Relaxed structures: CdTe

Superlattices of CdTe and HgTe were built with (001) interfaces. Each has n planes of Cd and then n of Hg, and n was varied. Each stands free: its atoms and lattice relaxed, so the two kinds of layer share one in-plane lattice. The two pure crystals are given unstrained, in the same structure.

CdTe (F-43m), relaxed in r2SCAN+D3(BJ)+SOC (our DFT code):
{"group": "F-43m", "cell": {"a": 6.517}, "sites": [["Cd", "4a", 0, 0, 0], ["Te", "4c", 0.25, 0.25, 0.25]]}

CdHgTe2 (P-4m2), 1 + 1 superlattice, relaxed in r2SCAN (our DFT code):
{"group": "P-4m2", "cell": {"a": 4.648, "c": 6.548}, "sites": [["Cd", "1c", 0.5, 0.5, 0.5], ["Hg", "1a", 0, 0, 0], ["Te", "2g", 0, 0.5, 0.7488]]}

CdHgTe2 (P-4m2), 1 + 1 superlattice, relaxed in PBEsol (our DFT code):
{"group": "P-4m2", "cell": {"a": 4.604, "c": 6.483}, "sites": [["Cd", "1c", 0.5, 0.5, 0.5], ["Hg", "1a", 0, 0, 0], ["Te", "2g", 0, 0.5, 0.7488]]}

CdHgTe2 (P-4m2), 1 + 1 superlattice, relaxed in LDA (Quantum ESPRESSO):
{"group": "P-4m2", "cell": {"a": 4.56, "c": 6.424}, "sites": [["Cd", "1c", 0.5, 0.5, 0.5], ["Hg", "1a", 0, 0, 0], ["Te", "2g", 0, 0.5, 0.7482]]}

CdHgTe2 (P-4m2), 1 + 1 superlattice, relaxed in r2SCAN+D3(BJ)+SOC (our DFT code):
{"group": "P-4m2", "cell": {"a": 4.612, "c": 6.495}, "sites": [["Cd", "1c", 0.5, 0.5, 0.5], ["Hg", "1a", 0, 0, 0], ["Te", "2g", 0, 0.5, 0.7498]]}

CdHgTe2 (P-4m2), 2 + 2 superlattice, relaxed in r2SCAN (our DFT code):
{"group": "P-4m2", "cell": {"a": 4.652, "c": 13.079}, "sites": [["Cd", "2g", 0, 0.5, 0.8752], ["Hg", "2g", 0, 0.5, 0.3749], ["Te", "1b", 0.5, 0.5, 0], ["Te", "1c", 0.5, 0.5, 0.5], ["Te", "2e", 0, 0, 0.2491]]}

CdHgTe2 (P-4m2), 2 + 2 superlattice, relaxed in PBEsol (our DFT code):
{"group": "P-4m2", "cell": {"a": 4.611, "c": 12.934}, "sites": [["Cd", "2g", 0, 0.5, 0.8754], ["Hg", "2g", 0, 0.5, 0.3748], ["Te", "1b", 0.5, 0.5, 0], ["Te", "1c", 0.5, 0.5, 0.5], ["Te", "2e", 0, 0, 0.249]]}

CdHgTe2 (P-4m2), 2 + 2 superlattice, relaxed in r2SCAN+D3(BJ)+SOC (our DFT code):
{"group": "P-4m2", "cell": {"a": 4.616, "c": 12.972}, "sites": [["Cd", "2g", 0, 0.5, 0.8747], ["Hg", "2g", 0, 0.5, 0.3754], ["Te", "1b", 0.5, 0.5, 0], ["Te", "1c", 0.5, 0.5, 0.5], ["Te", "2e", 0, 0, 0.2502]]}

CdHgTe2 (P-4m2), 3 + 3 superlattice, relaxed in r2SCAN (our DFT code):
{"group": "P-4m2", "cell": {"a": 4.651, "c": 19.624}, "sites": [["Cd", "1a", 0, 0, 0], ["Cd", "2f", 0.5, 0.5, 0.1663], ["Hg", "1c", 0.5, 0.5, 0.5], ["Hg", "2e", 0, 0, 0.3331], ["Te", "2g", 0, 0.5, 0.2492], ["Te", "2g", 0, 0.5, 0.5835], ["Te", "2g", 0, 0.5, 0.9169]]}

CdHgTe2 (P-4m2), 3 + 3 superlattice, relaxed in PBEsol (our DFT code):
{"group": "P-4m2", "cell": {"a": 4.606, "c": 19.45}, "sites": [["Cd", "1a", 0, 0, 0], ["Cd", "2f", 0.5, 0.5, 0.1661], ["Hg", "1c", 0.5, 0.5, 0.5], ["Hg", "2e", 0, 0, 0.3328], ["Te", "2g", 0, 0.5, 0.249], ["Te", "2g", 0, 0.5, 0.5836], ["Te", "2g", 0, 0.5, 0.9169]]}

CdHgTe2 (P-4m2), 3 + 3 superlattice, relaxed in r2SCAN+D3(BJ)+SOC (our DFT code):
{"group": "P-4m2", "cell": {"a": 4.615, "c": 19.463}, "sites": [["Cd", "1a", 0, 0, 0], ["Cd", "2f", 0.5, 0.5, 0.167], ["Hg", "1c", 0.5, 0.5, 0.5], ["Hg", "2e", 0, 0, 0.3337], ["Te", "2g", 0, 0.5, 0.2502], ["Te", "2g", 0, 0.5, 0.5832], ["Te", "2g", 0, 0.5, 0.9165]]}

CdHgTe2 (P-4m2), 4 + 4 superlattice, relaxed in r2SCAN (our DFT code):
{"group": "P-4m2", "cell": {"a": 4.652, "c": 26.162}, "sites": [["Cd", "2g", 0, 0.5, 0.0624], ["Cd", "2g", 0, 0.5, 0.8129], ["Hg", "2g", 0, 0.5, 0.3121], ["Hg", "2g", 0, 0.5, 0.5627], ["Te", "1a", 0, 0, 0], ["Te", "1d", 0, 0, 0.5], ["Te", "2e", 0, 0, 0.2492], ["Te", "2f", 0.5, 0.5, 0.1247], ["Te", "2f", 0.5, 0.5, 0.3747]]}

CdHgTe2 (P-4m2), 4 + 4 superlattice, relaxed in PBEsol (our DFT code):
{"group": "P-4m2", "cell": {"a": 4.606, "c": 25.93}, "sites": [["Cd", "2g", 0, 0.5, 0.0622], ["Cd", "2g", 0, 0.5, 0.8132], ["Hg", "2g", 0, 0.5, 0.3118], ["Hg", "2g", 0, 0.5, 0.5628], ["Te", "1a", 0, 0, 0], ["Te", "1d", 0, 0, 0.5], ["Te", "2e", 0, 0, 0.2491], ["Te", "2f", 0.5, 0.5, 0.1246], ["Te", "2f", 0.5, 0.5, 0.3746]]}

CdHgTe2 (P-4m2), 4 + 4 superlattice, relaxed in r2SCAN+D3(BJ)+SOC (our DFT code):
{"group": "P-4m2", "cell": {"a": 4.615, "c": 25.965}, "sites": [["Cd", "2g", 0, 0.5, 0.0626], ["Cd", "2g", 0, 0.5, 0.8121], ["Hg", "2g", 0, 0.5, 0.3129], ["Hg", "2g", 0, 0.5, 0.5624], ["Te", "1a", 0, 0, 0], ["Te", "1d", 0, 0, 0.5], ["Te", "2e", 0, 0, 0.2503], ["Te", "2f", 0.5, 0.5, 0.1252], ["Te", "2f", 0.5, 0.5, 0.3752]]}
